Relaxed structures: InAl4P3Sb2

In InAl4P3Sb2, one In atom in 4 was replaced by Ga, Cd or Sn. All runs used one cell of 40 atoms, in which the atoms and the lattice relaxed.

InAl4P3Sb2 (R3m), relaxed in vdW-DF2 (VASP):
{"group": "R3m", "cell": {"a": 4.239, "c": 51.917}, "sites": [["Al", "3a", 0, 0, 0.2054], ["Al", "3a", 0, 0, 0.599], ["Al", "3a", 0, 0, 0.7997], ["Al", "3a", 0, 0, 0.9928], ["In", "3a", 0, 0, 0.4021], ["P", "3a", 0, 0, 0.5526], ["P", "3a", 0, 0, 0.7535], ["P", "3a", 0, 0, 0.9462], ["Sb", "3a", 0, 0, 0.1528], ["Sb", "3a", 0, 0, 0.3459]]}

InAl4P3Sb2 (R3m), relaxed in r2SCAN+SOC (our DFT code):
{"group": "R3m", "cell": {"a": 4.129, "c": 50.634}, "sites": [["Al", "3a", 0, 0, 0.0069], ["Al", "3a", 0, 0, 0.2006], ["Al", "3a", 0, 0, 0.4008], ["Al", "3a", 0, 0, 0.7947], ["In", "3a", 0, 0, 0.5979], ["P", "3a", 0, 0, 0.0538], ["P", "3a", 0, 0, 0.2471], ["P", "3a", 0, 0, 0.4477], ["Sb", "3a", 0, 0, 0.6535], ["Sb", "3a", 0, 0, 0.8471]]}

Ga substituting for In in InAl4P3Sb2 (R3m), 1 in 4, relaxed in r2SCAN (our DFT code):
{"group": "R3m", "cell": {"a": 8.226, "c": 50.45}, "sites": [["Al", "3a", 0, 0, 0.2044], ["Al", "3a", 0, 0, 0.6001], ["Al", "3a", 0, 0, 0.7996], ["Al", "3a", 0, 0, 0.9929], ["Al", "9b", 0.0006, 0.5003, 0.2055], ["Al", "9b", 0.0048, 0.5024, 0.9938], ["Al", "9b", 0.1672, 0.3344, 0.9325], ["Al", "9b", 0.1686, 0.3372, 0.1319], ["Ga", "3a", 0, 0, 0.4028], ["In", "9b", 0.1667, 0.3333, 0.7353], ["P", "3a", 0, 0, 0.5529], ["P", "3a", 0, 0, 0.7531], ["P", "3a", 0, 0, 0.9459], ["P", "9b", 0.002, 0.501, 0.9467], ["P", "9b", 0.1672, 0.3344, 0.8854], ["P", "9b", 0.1742, 0.3484, 0.0851], ["Sb", "3a", 0, 0, 0.1513], ["Sb", "3a", 0, 0, 0.3497], ["Sb", "9b", 0.0008, 0.5004, 0.153], ["Sb", "9b", 0.1667, 0.3335, 0.6798]]}

Ga substituting for In in InAl4P3Sb2 (R3m), 1 in 4, relaxed in PBEsol (our DFT code):
{"group": "R3m", "cell": {"a": 8.202, "c": 50.284}, "sites": [["Al", "3a", 0, 0, 0.0072], ["Al", "3a", 0, 0, 0.2004], ["Al", "3a", 0, 0, 0.3998], ["Al", "3a", 0, 0, 0.7956], ["Al", "9b", 0.0011, 0.5005, 0.4008], ["Al", "9b", 0.004, 0.502, 0.2015], ["Al", "9b", 0.167, 0.334, 0.1277], ["Al", "9b", 0.1693, 0.3386, 0.3395], ["Ga", "3a", 0, 0, 0.5972], ["In", "9b", 0.0001, 0.5001, 0.598], ["P", "3a", 0, 0, 0.0543], ["P", "3a", 0, 0, 0.2471], ["P", "3a", 0, 0, 0.447], ["P", "9b", 0.0012, 0.5006, 0.448], ["P", "9b", 0.0148, 0.5074, 0.2484], ["P", "9b", 0.1677, 0.3353, 0.3867], ["Sb", "3a", 0, 0, 0.6501], ["Sb", "3a", 0, 0, 0.8487], ["Sb", "9b", 0.0001, 0.5, 0.6535], ["Sb", "9b", 0.1671, 0.3342, 0.1802]]}

Ga substituting for In in InAl4P3Sb2 (R3m), 1 in 4, relaxed in vdW-DF2 (VASP):
{"group": "R3m", "cell": {"a": 8.445, "c": 51.721}, "sites": [["Al", "3a", 0, 0, 0.0073], ["Al", "3a", 0, 0, 0.2001], ["Al", "3a", 0, 0, 0.4003], ["Al", "3a", 0, 0, 0.7954], ["Al", "9b", 0.001, 0.5005, 0.401], ["Al", "9b", 0.0034, 0.5017, 0.2011], ["Al", "9b", 0.1669, 0.3338, 0.1278], ["Al", "9b", 0.1688, 0.3376, 0.3399], ["Ga", "3a", 0, 0, 0.5971], ["In", "9b", 0.1669, 0.3338, 0.9314], ["P", "3a", 0, 0, 0.054], ["P", "3a", 0, 0, 0.2463], ["P", "3a", 0, 0, 0.447], ["P", "9b", 0.0008, 0.5004, 0.4476], ["P", "9b", 0.014, 0.507, 0.2475], ["P", "9b", 0.1676, 0.3353, 0.3866], ["Sb", "3a", 0, 0, 0.6511], ["Sb", "3a", 0, 0, 0.8486], ["Sb", "9b", 0.1667, 0.3334, 0.9875], ["Sb", "9b", 0.167, 0.3341, 0.1804]]}

Ga substituting for In in InAl4P3Sb2 (R3m), 1 in 4, relaxed in r2SCAN+SOC (our DFT code):
{"group": "R3m", "cell": {"a": 8.225, "c": 50.445}, "sites": [["Al", "3a", 0, 0, 0.2044], ["Al", "3a", 0, 0, 0.6001], ["Al", "3a", 0, 0, 0.7996], ["Al", "3a", 0, 0, 0.9929], ["Al", "9b", 0.0006, 0.5003, 0.2055], ["Al", "9b", 0.0048, 0.5024, 0.9938], ["Al", "9b", 0.1672, 0.3344, 0.9325], ["Al", "9b", 0.1686, 0.3372, 0.1319], ["Ga", "3a", 0, 0, 0.4028], ["In", "9b", 0.1667, 0.3334, 0.7353], ["P", "3a", 0, 0, 0.5529], ["P", "3a", 0, 0, 0.753], ["P", "3a", 0, 0, 0.9459], ["P", "9b", 0.002, 0.501, 0.9467], ["P", "9b", 0.1672, 0.3344, 0.8854], ["P", "9b", 0.1742, 0.3483, 0.0851], ["Sb", "3a", 0, 0, 0.1513], ["Sb", "3a", 0, 0, 0.3497], ["Sb", "9b", 0.0007, 0.5004, 0.153], ["Sb", "9b", 0.1667, 0.3334, 0.6798]]}

Ga substituting for In in InAl4P3Sb2 (R3m), 1 in 4, relaxed in HSE06 (our DFT code):
{"group": "R3m", "cell": {"a": 8.216, "c": 50.429}, "sites": [["Al", "3a", 0, 0, 0.2044], ["Al", "3a", 0, 0, 0.6001], ["Al", "3a", 0, 0, 0.7996], ["Al", "3a", 0, 0, 0.9929], ["Al", "9b", 0.0006, 0.5003, 0.2055], ["Al", "9b", 0.0046, 0.5023, 0.9938], ["Al", "9b", 0.1672, 0.3343, 0.9325], ["Al", "9b", 0.1685, 0.3371, 0.1319], ["Ga", "3a", 0, 0, 0.4028], ["In", "9b", 0, 0.5, 0.402], ["P", "3a", 0, 0, 0.5529], ["P", "3a", 0, 0, 0.753], ["P", "3a", 0, 0, 0.9459], ["P", "9b", 0.0019, 0.5009, 0.9467], ["P", "9b", 0.1672, 0.3343, 0.8855], ["P", "9b", 0.1738, 0.3476, 0.0851], ["Sb", "3a", 0, 0, 0.1514], ["Sb", "3a", 0, 0, 0.3496], ["Sb", "9b", 0.0007, 0.5004, 0.153], ["Sb", "9b", 0.1667, 0.3334, 0.6798]]}

Cd substituting for In in InAl4P3Sb2 (R3m), 1 in 4, relaxed in r2SCAN (our DFT code):
{"group": "R3m", "cell": {"a": 8.216, "c": 50.999}, "sites": [["Al", "3a", 0, 0, 0.2059], ["Al", "3a", 0, 0, 0.5988], ["Al", "3a", 0, 0, 0.7986], ["Al", "3a", 0, 0, 0.993], ["Al", "9b", 0.0004, 0.5002, 0.5991], ["Al", "9b", 0.0025, 0.5012, 0.7984], ["Al", "9b", 0.0029, 0.5014, 0.9924], ["Al", "9b", 0.1668, 0.3335, 0.5387], ["Cd", "3a", 0, 0, 0.402], ["In", "9b", 0.1689, 0.3378, 0.7362], ["P", "3a", 0, 0, 0.5522], ["P", "3a", 0, 0, 0.7527], ["P", "3a", 0, 0, 0.9464], ["P", "9b", 0.0006, 0.5003, 0.5525], ["P", "9b", 0.1671, 0.3342, 0.2792], ["P", "9b", 0.1677, 0.3354, 0.0863], ["Sb", "3a", 0, 0, 0.1539], ["Sb", "3a", 0, 0, 0.3472], ["Sb", "9b", 0.0007, 0.5003, 0.1531], ["Sb", "9b", 0.0015, 0.5007, 0.3471]]}

Cd substituting for In in InAl4P3Sb2 (R3m), 1 in 4, relaxed in PBEsol (our DFT code):
{"group": "R3m", "cell": {"a": 8.187, "c": 50.835}, "sites": [["Al", "3a", 0, 0, 0.007], ["Al", "3a", 0, 0, 0.2015], ["Al", "3a", 0, 0, 0.4011], ["Al", "3a", 0, 0, 0.794], ["Al", "9b", 0.0002, 0.5001, 0.7946], ["Al", "9b", 0.1669, 0.3338, 0.7341], ["Al", "9b", 0.168, 0.336, 0.535], ["Al", "9b", 0.1683, 0.3367, 0.3409], ["Cd", "3a", 0, 0, 0.5978], ["In", "9b", 0.0047, 0.5023, 0.5971], ["P", "3a", 0, 0, 0.0537], ["P", "3a", 0, 0, 0.2476], ["P", "3a", 0, 0, 0.4479], ["P", "9b", 0.0008, 0.5004, 0.0542], ["P", "9b", 0.0034, 0.5017, 0.2473], ["P", "9b", 0.167, 0.334, 0.7809], ["Sb", "3a", 0, 0, 0.6524], ["Sb", "3a", 0, 0, 0.846], ["Sb", "9b", 0.1671, 0.3341, 0.1802], ["Sb", "9b", 0.1675, 0.3351, 0.9861]]}

Cd substituting for In in InAl4P3Sb2 (R3m), 1 in 4, relaxed in vdW-DF2 (VASP):
{"group": "R3m", "cell": {"a": 8.436, "c": 52.264}, "sites": [["Al", "3a", 0, 0, 0.0074], ["Al", "3a", 0, 0, 0.2011], ["Al", "3a", 0, 0, 0.4014], ["Al", "3a", 0, 0, 0.7942], ["Al", "9b", 0.0002, 0.5001, 0.7946], ["Al", "9b", 0.1669, 0.3337, 0.7344], ["Al", "9b", 0.1677, 0.3355, 0.5346], ["Al", "9b", 0.168, 0.336, 0.3413], ["Cd", "3a", 0, 0, 0.5982], ["In", "9b", 0.0049, 0.5024, 0.5969], ["P", "3a", 0, 0, 0.0537], ["P", "3a", 0, 0, 0.2467], ["P", "3a", 0, 0, 0.4476], ["P", "9b", 0.001, 0.5005, 0.0541], ["P", "9b", 0.0025, 0.5012, 0.2464], ["P", "9b", 0.1669, 0.3338, 0.7806], ["Sb", "3a", 0, 0, 0.6535], ["Sb", "3a", 0, 0, 0.8463], ["Sb", "9b", 0.1669, 0.3338, 0.1803], ["Sb", "9b", 0.1673, 0.3347, 0.9868]]}

Cd substituting for In in InAl4P3Sb2 (R3m), 1 in 4, relaxed in r2SCAN+SOC (our DFT code):
{"group": "R3m", "cell": {"a": 8.218, "c": 50.954}, "sites": [["Al", "3a", 0, 0, 0.007], ["Al", "3a", 0, 0, 0.2014], ["Al", "3a", 0, 0, 0.4012], ["Al", "3a", 0, 0, 0.7941], ["Al", "9b", 0.0002, 0.5001, 0.7947], ["Al", "9b", 0.1668, 0.3337, 0.7342], ["Al", "9b", 0.1679, 0.3357, 0.5348], ["Al", "9b", 0.1681, 0.3362, 0.3408], ["Cd", "3a", 0, 0, 0.598], ["In", "9b", 0.0043, 0.5022, 0.5972], ["P", "3a", 0, 0, 0.0536], ["P", "3a", 0, 0, 0.2474], ["P", "3a", 0, 0, 0.4478], ["P", "9b", 0.0009, 0.5004, 0.0541], ["P", "9b", 0.002, 0.501, 0.247], ["P", "9b", 0.167, 0.3339, 0.7808], ["Sb", "3a", 0, 0, 0.6528], ["Sb", "3a", 0, 0, 0.8462], ["Sb", "9b", 0.1669, 0.3339, 0.1803], ["Sb", "9b", 0.1674, 0.3347, 0.9862]]}

Cd substituting for In in InAl4P3Sb2 (R3m), 1 in 4, relaxed in HSE06 (our DFT code):
{"group": "R3m", "cell": {"a": 8.208, "c": 50.957}, "sites": [["Al", "3a", 0, 0, 0.007], ["Al", "3a", 0, 0, 0.2014], ["Al", "3a", 0, 0, 0.4012], ["Al", "3a", 0, 0, 0.7941], ["Al", "9b", 0.0002, 0.5001, 0.7947], ["Al", "9b", 0.1669, 0.3337, 0.7342], ["Al", "9b", 0.168, 0.3359, 0.5349], ["Al", "9b", 0.168, 0.336, 0.3409], ["Cd", "3a", 0, 0, 0.598], ["In", "9b", 0.0044, 0.5022, 0.5971], ["P", "3a", 0, 0, 0.0536], ["P", "3a", 0, 0, 0.2474], ["P", "3a", 0, 0, 0.4478], ["P", "9b", 0.001, 0.5005, 0.0541], ["P", "9b", 0.0017, 0.5009, 0.2471], ["P", "9b", 0.167, 0.334, 0.7808], ["Sb", "3a", 0, 0, 0.6529], ["Sb", "3a", 0, 0, 0.8461], ["Sb", "9b", 0.167, 0.334, 0.1803], ["Sb", "9b", 0.1674, 0.3348, 0.9862]]}

Sn substituting for In in InAl4P3Sb2 (R3m), 1 in 4, relaxed in r2SCAN (our DFT code):
{"group": "R3m", "cell": {"a": 8.271, "c": 50.639}, "sites": [["Al", "3a", 0, 0, 0.0074], ["Al", "3a", 0, 0, 0.2003], ["Al", "3a", 0, 0, 0.4009], ["Al", "3a", 0, 0, 0.7939], ["Al", "9b", 0.0003, 0.5001, 0.4008], ["Al", "9b", 0.0005, 0.5003, 0.7942], ["Al", "9b", 0.0028, 0.5014, 0.0075], ["Al", "9b", 0.1667, 0.3333, 0.5333], ["In", "9b", 0.1679, 0.3357, 0.9317], ["P", "3a", 0, 0, 0.054], ["P", "3a", 0, 0, 0.2469], ["P", "3a", 0, 0, 0.4478], ["P", "9b", 0.0001, 0.5001, 0.0541], ["P", "9b", 0.1669, 0.3337, 0.781], ["P", "9b", 0.1686, 0.3372, 0.5801], ["Sb", "3a", 0, 0, 0.6546], ["Sb", "3a", 0, 0, 0.8467], ["Sb", "9b", 0.0005, 0.5002, 0.8468], ["Sb", "9b", 0.0006, 0.5003, 0.6537], ["Sn", "3a", 0, 0, 0.5978]]}

Sn substituting for In in InAl4P3Sb2 (R3m), 1 in 4, relaxed in PBEsol (our DFT code):
{"group": "R3m", "cell": {"a": 8.248, "c": 50.255}, "sites": [["Al", "3a", 0, 0, 0.0079], ["Al", "3a", 0, 0, 0.1999], ["Al", "3a", 0, 0, 0.4004], ["Al", "3a", 0, 0, 0.7939], ["Al", "9b", 0.0003, 0.5002, 0.4007], ["Al", "9b", 0.0022, 0.5011, 0.1999], ["Al", "9b", 0.0035, 0.5017, 0.0075], ["Al", "9b", 0.1668, 0.3335, 0.1267], ["In", "9b", 0.1685, 0.3369, 0.9319], ["P", "3a", 0, 0, 0.0547], ["P", "3a", 0, 0, 0.2469], ["P", "3a", 0, 0, 0.4476], ["P", "9b", 0.0005, 0.5003, 0.4479], ["P", "9b", 0.167, 0.334, 0.3877], ["P", "9b", 0.1678, 0.3357, 0.5805], ["Sb", "3a", 0, 0, 0.6543], ["Sb", "3a", 0, 0, 0.8472], ["Sb", "9b", 0.0006, 0.5003, 0.8464], ["Sb", "9b", 0.0015, 0.5008, 0.6538], ["Sn", "3a", 0, 0, 0.598]]}

Sn substituting for In in InAl4P3Sb2 (R3m), 1 in 4, relaxed in vdW-DF2 (VASP):
{"group": "R3m", "cell": {"a": 8.503, "c": 52.056}, "sites": [["Al", "3a", 0, 0, 0.2061], ["Al", "3a", 0, 0, 0.5984], ["Al", "3a", 0, 0, 0.7999], ["Al", "3a", 0, 0, 0.9925], ["Al", "9b", 0.0003, 0.5002, 0.5989], ["Al", "9b", 0.0006, 0.5003, 0.8004], ["Al", "9b", 0.1668, 0.3336, 0.5391], ["Al", "9b", 0.1682, 0.3364, 0.3255], ["In", "9b", 0.0018, 0.5009, 0.4019], ["P", "3a", 0, 0, 0.5521], ["P", "3a", 0, 0, 0.7537], ["P", "3a", 0, 0, 0.9462], ["P", "9b", 0.0002, 0.5001, 0.5525], ["P", "9b", 0.0046, 0.5023, 0.7541], ["P", "9b", 0.1673, 0.3345, 0.2792], ["Sb", "3a", 0, 0, 0.1535], ["Sb", "3a", 0, 0, 0.344], ["Sb", "9b", 0.1669, 0.3338, 0.6791], ["Sb", "9b", 0.1671, 0.3341, 0.4864], ["Sn", "3a", 0, 0, 0.4021]]}

Sn substituting for In in InAl4P3Sb2 (R3m), 1 in 4, relaxed in r2SCAN+SOC (our DFT code):
{"group": "R3m", "cell": {"a": 8.268, "c": 50.652}, "sites": [["Al", "3a", 0, 0, 0.0073], ["Al", "3a", 0, 0, 0.2003], ["Al", "3a", 0, 0, 0.4009], ["Al", "3a", 0, 0, 0.7938], ["Al", "9b", 0.0005, 0.5003, 0.4008], ["Al", "9b", 0.0008, 0.5004, 0.7942], ["Al", "9b", 0.0029, 0.5014, 0.0075], ["Al", "9b", 0.1668, 0.3337, 0.5333], ["In", "9b", 0.1678, 0.3356, 0.9317], ["P", "3a", 0, 0, 0.054], ["P", "3a", 0, 0, 0.2469], ["P", "3a", 0, 0, 0.4478], ["P", "9b", 0.0002, 0.5001, 0.0541], ["P", "9b", 0.167, 0.334, 0.781], ["P", "9b", 0.1688, 0.3375, 0.5801], ["Sb", "3a", 0, 0, 0.6548], ["Sb", "3a", 0, 0, 0.8466], ["Sb", "9b", 0.0005, 0.5002, 0.8469], ["Sb", "9b", 0.0006, 0.5003, 0.6537], ["Sn", "3a", 0, 0, 0.5978]]}

Sn substituting for In in InAl4P3Sb2 (R3m), 1 in 4, relaxed in HSE06 (our DFT code):
{"group": "R3m", "cell": {"a": 8.255, "c": 50.728}, "sites": [["Al", "3a", 0, 0, 0.0071], ["Al", "3a", 0, 0, 0.2005], ["Al", "3a", 0, 0, 0.4012], ["Al", "3a", 0, 0, 0.7938], ["Al", "9b", 0.0007, 0.5003, 0.7945], ["Al", "9b", 0.0026, 0.5013, 0.0075], ["Al", "9b", 0.1667, 0.3334, 0.734], ["Al", "9b", 0.1675, 0.335, 0.5334], ["In", "9b", 0.1675, 0.335, 0.9316], ["P", "3a", 0, 0, 0.0537], ["P", "3a", 0, 0, 0.247], ["P", "3a", 0, 0, 0.448], ["P", "9b", 0.001, 0.5005, 0.0541], ["P", "9b", 0.167, 0.334, 0.7808], ["P", "9b", 0.1694, 0.3388, 0.58], ["Sb", "3a", 0, 0, 0.655], ["Sb", "3a", 0, 0, 0.8463], ["Sb", "9b", 0.0001, 0.5001, 0.6535], ["Sb", "9b", 0.0003, 0.5002, 0.847], ["Sn", "3a", 0, 0, 0.5978]]}
